Crystal record: CrRh2Pt3 (Cm)

This crystal was derived from CrRh5 (Cm) by replacing 60% of the Rh by Pt in an ordered pattern.

We optimised the atoms and lattice with plane-wave PBEsol in VASP, keeping the symmetry. We then ran MS-PBEl (VASP) on the result. For comparison we relaxed it with the machine-learned potential PET-OMat-S.

Computing times, on virtual CPUs of a shared Intel Xeon server
Method | k-points | One run
PBEsol (VASP) | 14×14×6 | not given
r2SCAN (VASP) | 14×14×6 | not given
MS-PBEl (VASP) | 14×14×6 | not given
PET-OMat-S | n/a | under 1 s on 1 CPU
PBEsol+DMFT (w2dynamics) | 14×14×6 | 15 min on 16 CPUs
One run is the wall time to compute the 6-atom cell from scratch, at fixed geometry with those k-points, plus any analysis of its bands, orbitals and charges, which differs between methods. DMFT's k-points and times are for primitive cells, which can have fewer atoms, and one run covers its bands and all the iterations of its loop.

MS-PBEl is a meta-GGA “made simple”, meant for molecules on metals. The density of states is a broadened average over interpolated bands, and can be 20% or more from the value at the Fermi level itself. The spins were started parallel, and another order may lie lower.

The crystal is monoclinic (Cm). Its primitive cell in fractional coordinates:
a, b, c = 2.7, 5.194, 6.417 Å; α, β, γ = 105.12°, 90°, 105.07°
Cr 0.9972 0.9943 0.0068
Rh 0.0508 0.1015 0.6102
Rh 0.3954 0.7908 0.2709
Pt 0.342 0.6839 0.6876
Pt 0.6645 0.329 0.3329
Pt 0.7129 0.4259 0.949

Spin moment per atom (μB): PBEsol gives 0.09, MS-PBEl gives 0.35
Volume per atom (Å³): PBEsol gives 13.95, PET-OMat-S gives 14.50
Bulk modulus (GPa): PET-OMat-S gives 233
Density of states within 0.4 eV of E_F (states/eV per atom): PBEsol gives 1.34, MS-PBEl gives 1.18

It has no band gap in PBEsol, and the states at the Fermi level are mainly Rh d, Pt d and Cr d. Dynamical mean-field theory (PBEsol+DMFT in w2dynamics; U = 4.5 eV and J = 0.7 eV on Cr d; U = 4.5 eV and J = 0.67 eV on Rh d) describes the paramagnet at 600 K. Such results depend on U and J. The paramagnet is a metal whose quasiparticles are damped, so its mass enhancement is rough. It has a mass enhancement of 1.6 and unscreened d moments of up to 1.5 μB.

At 0 K, PET-OMat-S finds no imaginary vibration in a supercell of 48 atoms.